Relaxed structures: Sb8Te3

One point defect at a time was put into Sb8Te3: Sb vacancy (site 2 of 4); Sb interstitial; N interstitial. The perfect cell has 33 atoms. Its lattice was held, and the atoms relaxed.

Sb8Te3 (C2/m), relaxed in r2SCAN+D3(BJ):
{"group": "C2/m", "cell": {"a": 7.465, "b": 4.31, "c": 21.665, "beta": 96.6}, "sites": [["Sb", "4i", 0.0475, 0.5, 0.6425], ["Sb", "4i", 0.0957, 0, 0.2869], ["Sb", "4i", 0.1364, 0.5, 0.9094], ["Sb", "4i", 0.1783, 0, 0.5351], ["Te", "2a", 0, 0, 0], ["Te", "4i", 0.2231, 0.5, 0.1692]]}

Sb8Te3 (C2/m), relaxed in rVV10:
{"group": "C2/m", "cell": {"a": 7.638, "b": 4.41, "c": 22.057, "beta": 96.63}, "sites": [["Sb", "4i", 0.0484, 0.5, 0.6454], ["Sb", "4i", 0.0948, 0, 0.2842], ["Sb", "4i", 0.1363, 0.5, 0.909], ["Sb", "4i", 0.1783, 0, 0.535], ["Te", "2a", 0, 0, 0], ["Te", "4i", 0.223, 0.5, 0.1692]]}

A neutral Sb vacancy (site 2 of 4) in Sb8Te3 (C2/m), 33-atom cell, relaxed in r2SCAN+D3(BJ):
32
Lattice="6.4653 -3.7327 0 -6.4653 -3.7327 0 2.1551 -1.2442 -21.5215" pbc="T T T"
Te 2.154 -8.705 -21.5
Te 0.001 -4.978 -21.487
Te 4.306 -4.978 -21.5
Sb 2.154 -6.22 -19.528
Sb -0.001 -2.488 -19.523
Sb 4.309 -2.488 -19.523
Te -0.002 -7.446 -17.818
Te -2.141 -3.741 -17.82
Te 2.137 -3.741 -17.818
Sb 4.31 -4.976 -15.322
Sb 2.154 -1.245 -15.322
Sb 0.003 -4.978 -15.203
Sb 2.245 -6.273 -13.725
Sb 4.218 -2.54 -13.724
Sb -0.002 -2.383 -13.724
Sb 0.004 -7.428 -11.56
Sb -2.109 -3.759 -11.553
Sb 2.124 -3.755 -11.56
Sb 4.313 -4.979 -10.14
Sb 2.159 -1.246 -10.14
Sb 2.158 -6.223 -7.788
Sb 0.001 -2.484 -7.787
Sb 4.307 -2.491 -7.787
Sb 6.466 -3.752 -6.259
Sb -2.173 -3.723 -6.261
Sb 2.172 -3.723 -6.259
Te 0 -4.977 -3.624
Te 4.31 -4.976 -3.646
Te 2.154 -1.244 -3.646
Sb 2.15 -6.218 -1.944
Sb 0.001 -2.485 -1.941
Sb 4.307 -2.491 -1.941

A neutral Sb vacancy (site 2 of 4) in Sb8Te3 (C2/m), 33-atom cell, relaxed in rVV10:
32
Lattice="6.6147 -3.819 0 -6.6147 -3.819 0 2.2049 -1.273 -21.9094" pbc="T T T"
Te 2.204 -8.908 -21.898
Te 0.001 -5.092 -21.887
Te 4.407 -5.093 -21.898
Sb 2.205 -6.365 -19.888
Sb -0.001 -2.544 -19.883
Sb 4.407 -2.546 -19.883
Te -0.001 -7.619 -18.153
Te -2.191 -3.827 -18.155
Te 2.187 -3.828 -18.153
Sb 4.41 -5.092 -15.646
Sb 2.204 -1.273 -15.646
Sb 0.001 -5.092 -15.509
Sb 2.295 -6.417 -14.023
Sb 4.316 -2.599 -14.022
Sb -0.001 -2.439 -14.022
Sb 0.003 -7.564 -11.729
Sb -2.133 -3.861 -11.725
Sb 2.142 -3.859 -11.729
Sb 4.412 -5.094 -10.304
Sb 2.207 -1.274 -10.304
Sb 2.206 -6.365 -7.87
Sb 0.001 -2.546 -7.87
Sb 4.41 -2.547 -7.87
Sb -2.22 -3.81 -6.315
Sb 2.221 -3.81 -6.315
Sb 6.615 -3.838 -6.315
Te 0 -5.092 -3.71
Te 4.41 -5.091 -3.727
Te 2.204 -1.273 -3.727
Sb 2.2 -6.362 -2.002
Sb 0.001 -2.544 -2.001
Sb 4.409 -2.548 -2.001

A neutral Sb interstitial in Sb8Te3 (C2/m), 33-atom cell, relaxed in r2SCAN+D3(BJ):
34
Lattice="6.4653 -3.7327 0 -6.4653 -3.7327 0 2.1551 -1.2442 -21.5215" pbc="T T T"
Sb 4.245 -2.503 -19.972
Sb -0.02 -2.425 -19.972
Sb 1.988 -6.125 -19.825
Te 6.265 -3.823 -18.245
Te 2.133 -3.515 -18.245
Te -1.348 -4.199 -17.902
Sb 2.833 -6.613 -17.086
Sb 0.201 -5.093 -14.982
Sb 4.436 -5.038 -14.987
Sb 2.271 -1.323 -14.987
Sb -1.988 -6.238 -13.471
Sb 0.098 -2.625 -13.471
Sb 2.313 -6.312 -13.395
Sb -2.044 -3.797 -11.337
Sb 2.24 -3.773 -11.319
Sb 6.543 -3.786 -11.319
Sb 0.102 -5.036 -9.816
Sb 4.396 -5.025 -9.809
Sb 2.24 -1.295 -9.809
Sb 2.19 -6.241 -7.673
Sb 0.028 -2.502 -7.677
Sb 4.336 -2.506 -7.677
Sb 0.03 -7.48 -6.161
Sb 2.183 -3.751 -6.161
Sb -2.128 -3.748 -6.158
Te -0.047 -4.95 -3.881
Te 4.28 -4.944 -3.901
Te 2.111 -1.234 -3.901
Sb -2.191 -6.198 -2.205
Sb 2.15 -6.218 -2.242
Sb -0.038 -2.469 -2.205
Te -2.226 -3.692 -0.359
Te -0.058 -7.37 -0.276
Te 2.043 -3.731 -0.276

A neutral Sb interstitial in Sb8Te3 (C2/m), 33-atom cell, relaxed in rVV10:
34
Lattice="6.6147 -3.819 0 -6.6147 -3.819 0 2.2049 -1.273 -21.9094" pbc="T T T"
Sb 4.32 -2.554 -20.261
Sb -0.038 -2.464 -20.261
Sb 2.017 -6.257 -20.225
Te 6.389 -3.906 -18.51
Te 2.167 -3.581 -18.51
Te -1.39 -4.29 -18.183
Sb 2.857 -6.742 -17.445
Sb 0.252 -5.238 -15.335
Sb 4.587 -5.178 -15.338
Sb 2.368 -1.384 -15.338
Sb -1.985 -6.421 -13.816
Sb 0.158 -2.708 -13.816
Sb 2.417 -6.488 -13.715
Sb -2.076 -3.893 -11.557
Sb 2.305 -3.872 -11.554
Sb 6.711 -3.879 -11.554
Sb 0.126 -5.165 -10.024
Sb 4.521 -5.154 -10.023
Sb 2.314 -1.338 -10.023
Sb 2.229 -6.379 -7.781
Sb 0.016 -2.553 -7.781
Sb 4.424 -2.556 -7.781
Sb 0.024 -7.648 -6.247
Sb -2.187 -3.829 -6.245
Sb 2.225 -3.834 -6.247
Te -0.077 -5.048 -3.914
Te 4.361 -5.044 -3.927
Te 2.139 -1.255 -3.927
Sb 2.181 -6.351 -2.254
Sb -2.258 -6.318 -2.22
Sb -0.067 -2.524 -2.22
Te -2.327 -3.748 -0.353
Te -0.071 -7.529 -0.228
Te 2.075 -3.812 -0.228

A neutral N interstitial in Sb8Te3 (C2/m), 33-atom cell, relaxed in r2SCAN+D3(BJ):
34
Lattice="6.4653 -3.7327 0 -6.4653 -3.7327 0 2.1551 -1.2442 -21.5215" pbc="T T T"
Sb 4.326 -2.512 -19.654
Sb 2.17 -6.232 -19.639
Sb 0.007 -2.511 -19.643
Te -2.153 -3.783 -17.956
Te 6.518 -3.784 -17.937
Te 2.18 -3.736 -17.943
Sb 4.294 -5.139 -15.568
Sb 0.081 -4.982 -15.538
Sb 2.17 -1.362 -14.963
Sb 2.17 -6.101 -13.866
Sb -0.2 -2.645 -13.892
Sb 4.927 -2.922 -13.83
N 3.139 -2.133 -13.319
Sb 2.188 -3.508 -11.677
Sb -2.186 -3.716 -11.442
Sb 0.111 -7.428 -11.328
Sb 0.042 -4.881 -9.962
Sb 4.275 -4.907 -10.048
Sb -4.226 -4.996 -9.815
Sb -2.11 -6.167 -7.689
Sb 0.01 -2.451 -7.656
Sb 2.169 -6.18 -7.649
Sb 2.181 -3.691 -6.153
Sb 0.029 -7.44 -6.136
Sb -2.141 -3.706 -6.136
Te -4.29 -4.981 -3.7
Te 0.026 -4.98 -3.699
Te 4.332 -4.982 -3.692
Sb -2.138 -6.222 -2.015
Sb 2.172 -6.227 -2.005
Sb 0.016 -2.493 -2.006
Te -2.129 -3.755 -0.053
Te 2.182 -3.757 -0.052
Te 0.029 -0.023 -0.044

A neutral N interstitial in Sb8Te3 (C2/m), 33-atom cell, relaxed in rVV10:
34
Lattice="6.6147 -3.819 0 -6.6147 -3.819 0 2.2049 -1.273 -21.9094" pbc="T T T"
Sb 2.221 -6.367 -19.976
Sb 0.007 -2.565 -19.977
Sb 4.435 -2.566 -19.985
Te -2.206 -3.862 -18.264
Te 6.674 -3.859 -18.256
Te 2.236 -3.804 -18.26
Sb 4.417 -5.225 -15.876
Sb 0.104 -5.059 -15.87
Sb 2.275 -1.344 -15.262
Sb 2.227 -6.199 -14.176
Sb -0.161 -2.67 -14.182
Sb 5.064 -2.945 -14.112
N 3.318 -2.003 -13.563
Sb 2.228 -3.671 -11.806
Sb -2.282 -3.864 -11.746
Sb 0.068 -7.65 -11.546
Sb 4.36 -5.092 -10.217
Sb 0.008 -5.019 -10.201
Sb -4.338 -5.123 -10.023
Sb -2.191 -6.353 -7.786
Sb 2.209 -6.347 -7.758
Sb -0.004 -2.541 -7.76
Sb 0.015 -7.635 -6.223
Sb -2.205 -3.818 -6.22
Sb 2.215 -3.802 -6.224
Te -4.395 -5.099 -3.753
Te 0.02 -5.102 -3.751
Te 4.429 -5.101 -3.75
Sb -2.193 -6.37 -2.048
Sb 2.215 -6.371 -2.038
Sb 0.011 -2.55 -2.038
Te -2.176 -3.837 -0.046
Te 2.233 -3.839 -0.046
Te 0.03 -0.019 -0.036
